Relaxed structures: MnCoGe

Films of MnCoGe with (11-20) faces were cut to different thicknesses. Each has the bulk's composition, and bare surfaces. Indices refer to the conventional cell of the ordered crystal (P63/mmc). The in-plane lattice was held at the bulk's, and all atoms relaxed.

MnCoGe (P63/mmc), spin-polarized, relaxed in PBE (Quantum ESPRESSO):
{"group": "P6_3/mmc", "cell": {"a": 4.081, "c": 5.132}, "sites": [["Co", "2d", "1/3", "2/3", 0.75], ["Ge", "2c", "1/3", "2/3", 0.25], ["Mn", "2a", 0, 0, 0]]}

The (11-20) surface of MnCoGe (P63/mmc), 4.1 Å film, spin-polarized, relaxed in PBE (Quantum ESPRESSO):
12
Lattice="5.132 0 0 0 7.0678 0 0 0 15.0401" pbc="T T F"
Ge 3.849 1.408 6.294
Ge 1.283 5.66 6.294
Co 1.283 1.108 6.386
Co 3.849 5.96 6.386
Mn 0 3.534 6.878
Mn 2.566 3.534 6.878
Mn 0 0 8.163
Mn 2.566 0 8.163
Ge 1.283 2.126 8.746
Co 3.849 2.426 8.654
Co 1.283 4.642 8.654
Ge 3.849 4.942 8.746

The (11-20) surface of MnCoGe (P63/mmc), 6.1 Å film, spin-polarized, relaxed in PBE (Quantum ESPRESSO):
18
Lattice="5.132 0 0 0 7.0678 0 0 0 17.0802" pbc="T T F"
Ge 3.849 1.328 6.307
Ge 1.283 5.74 6.307
Co 1.283 1.043 6.551
Mn 0 3.534 6.596
Mn 2.566 3.534 6.596
Co 3.849 6.025 6.551
Mn 0 0 8.54
Mn 2.566 0 8.54
Ge 1.283 2.323 8.54
Co 3.849 2.327 8.54
Co 1.283 4.741 8.54
Ge 3.849 4.745 8.54
Co 1.283 1.043 10.53
Mn 0 3.534 10.484
Mn 2.566 3.534 10.484
Co 3.849 6.025 10.53
Ge 3.849 1.328 10.773
Ge 1.283 5.74 10.773

The (11-20) surface of MnCoGe (P63/mmc), 8.2 Å film, spin-polarized, relaxed in PBE (Quantum ESPRESSO):
24
Lattice="5.132 0 0 0 7.0678 0 0 0 19.1203" pbc="T T F"
Ge 3.849 1.372 6.322
Ge 1.283 5.696 6.322
Co 1.283 1.009 6.49
Co 3.849 6.059 6.49
Mn 0 3.534 6.62
Mn 2.566 3.534 6.62
Mn 0 0 8.437
Mn 2.566 0 8.437
Ge 1.283 2.355 8.487
Ge 3.849 4.713 8.487
Co 3.849 2.333 8.64
Co 1.283 4.735 8.64
Co 1.283 1.201 10.481
Co 3.849 5.867 10.481
Ge 3.849 1.179 10.634
Ge 1.283 5.889 10.634
Mn 0 3.534 10.683
Mn 2.566 3.534 10.683
Mn 0 0 12.5
Mn 2.566 0 12.5
Co 3.849 2.525 12.63
Co 1.283 4.543 12.63
Ge 1.283 2.162 12.799
Ge 3.849 4.906 12.799
